Relaxed structures: AgC2N3

Biaxial strain was applied to AgC2N3 in the (001) plane. Positive strain is tensile. The atoms and the rest of the lattice relaxed, so that the only stress is the imposed one.

AgC2N3 (Pnma), relaxed in r2SCAN:
{"group": "Pnma", "cell": {"a": 16.073, "b": 3.536, "c": 6.207}, "sites": [["Ag", "4c", 0.0822, 0.25, 0.111], ["C", "4c", 0.089, 0.75, 0.617], ["C", "4c", 0.2244, 0.75, 0.4953], ["N", "4c", 0.0324, 0.75, 0.7347], ["N", "4c", 0.1449, 0.75, 0.4694], ["N", "4c", 0.2031, 0.25, 0.9905]]}

AgC2N3 (Pnma), relaxed in r2SCAN+rVV10+SOC:
{"group": "Pnma", "cell": {"a": 16.009, "b": 3.398, "c": 6.055}, "sites": [["Ag", "4c", 0.0813, 0.25, 0.1029], ["C", "4c", 0.0892, 0.75, 0.6091], ["C", "4c", 0.2248, 0.75, 0.4807], ["N", "4c", 0.0326, 0.75, 0.7303], ["N", "4c", 0.1449, 0.75, 0.4565], ["N", "4c", 0.2023, 0.25, 0.972]]}

AgC2N3 (Pnma), -1% biaxial strain in the (001) plane, relaxed in r2SCAN:
{"group": "Pnma", "cell": {"a": 15.882, "b": 3.505, "c": 6.297}, "sites": [["Ag", "4c", 0.0795, 0.25, 0.1063], ["C", "4c", 0.0896, 0.75, 0.6106], ["C", "4c", 0.2258, 0.75, 0.4869], ["N", "4c", 0.0332, 0.75, 0.729], ["N", "4c", 0.1453, 0.75, 0.4627], ["N", "4c", 0.2008, 0.25, 0.9816]]}

AgC2N3 (Pnma), -1% biaxial strain in the (001) plane, relaxed in PBEsol:
{"group": "Pnma", "cell": {"a": 15.574, "b": 3.544, "c": 6.612}, "sites": [["Ag", "4c", 0.0714, 0.25, 0.1113], ["C", "4c", 0.0936, 0.75, 0.607], ["C", "4c", 0.2337, 0.75, 0.4931], ["N", "4c", 0.035, 0.75, 0.7182], ["N", "4c", 0.1518, 0.75, 0.4693], ["N", "4c", 0.1909, 0.25, 0.9919]]}

AgC2N3 (Pnma), +1% biaxial strain in the (001) plane, relaxed in r2SCAN:
{"group": "Pnma", "cell": {"a": 16.203, "b": 3.576, "c": 6.139}, "sites": [["Ag", "4c", 0.0839, 0.25, 0.1147], ["C", "4c", 0.0886, 0.75, 0.6218], ["C", "4c", 0.2235, 0.75, 0.5018], ["N", "4c", 0.0318, 0.75, 0.7388], ["N", "4c", 0.1447, 0.75, 0.4745], ["N", "4c", 0.2045, 0.25, 0.9976]]}

AgC2N3 (Pnma), +1% biaxial strain in the (001) plane, relaxed in PBEsol:
{"group": "Pnma", "cell": {"a": 15.889, "b": 3.615, "c": 6.466}, "sites": [["Ag", "4c", 0.0749, 0.25, 0.1171], ["C", "4c", 0.0934, 0.75, 0.6178], ["C", "4c", 0.2322, 0.75, 0.5072], ["N", "4c", 0.0342, 0.75, 0.7265], ["N", "4c", 0.152, 0.75, 0.4815], ["N", "4c", 0.1939, 0.25, 0.0063]]}

AgC2N3 (Pnma), +2% biaxial strain in the (001) plane, relaxed in r2SCAN:
{"group": "Pnma", "cell": {"a": 16.364, "b": 3.611, "c": 6.069}, "sites": [["Ag", "4c", 0.0856, 0.25, 0.1198], ["C", "4c", 0.0882, 0.75, 0.6281], ["C", "4c", 0.2228, 0.75, 0.5113], ["N", "4c", 0.0311, 0.75, 0.7434], ["N", "4c", 0.1448, 0.75, 0.4819], ["N", "4c", 0.2059, 0.25, 0.0082]]}

AgC2N3 (Pnma), +2% biaxial strain in the (001) plane, relaxed in PBEsol:
{"group": "Pnma", "cell": {"a": 16.046, "b": 3.651, "c": 6.389}, "sites": [["Ag", "4c", 0.0789, 0.25, 0.1227], ["C", "4c", 0.0914, 0.75, 0.6245], ["C", "4c", 0.2296, 0.75, 0.5159], ["N", "4c", 0.0322, 0.75, 0.7324], ["N", "4c", 0.1503, 0.75, 0.4888], ["N", "4c", 0.1972, 0.25, 0.0152]]}

AgC2N3 (Pnma), +2% biaxial strain in the (001) plane, relaxed in r2SCAN+rVV10+SOC:
{"group": "Pnma", "cell": {"a": 16.34, "b": 3.466, "c": 5.904}, "sites": [["Ag", "4c", 0.0852, 0.25, 0.1122], ["C", "4c", 0.0885, 0.75, 0.6217], ["C", "4c", 0.2231, 0.75, 0.4978], ["N", "4c", 0.0313, 0.75, 0.7406], ["N", "4c", 0.1448, 0.75, 0.4704], ["N", "4c", 0.2055, 0.25, 0.99]]}

AgC2N3 (Pnma), +2% biaxial strain in the (001) plane, other dimensions held, relaxed in r2SCAN:
{"group": "Pnma", "cell": {"a": 16.364, "b": 3.611, "c": 6.206}, "sites": [["Ag", "4c", 0.0854, 0.25, 0.1238], ["C", "4c", 0.0884, 0.75, 0.6315], ["C", "4c", 0.223, 0.75, 0.5184], ["N", "4c", 0.0312, 0.75, 0.744], ["N", "4c", 0.1452, 0.75, 0.4888], ["N", "4c", 0.2057, 0.25, 0.0168]]}

AgC2N3 (Pnma), +2% biaxial strain in the (001) plane, other dimensions held, relaxed in PBEsol:
{"group": "Pnma", "cell": {"a": 16.046, "b": 3.651, "c": 6.528}, "sites": [["Ag", "4c", 0.0798, 0.25, 0.127], ["C", "4c", 0.0908, 0.75, 0.628], ["C", "4c", 0.229, 0.75, 0.5222], ["N", "4c", 0.0317, 0.75, 0.7338], ["N", "4c", 0.1497, 0.75, 0.4951], ["N", "4c", 0.1978, 0.25, 0.0223]]}
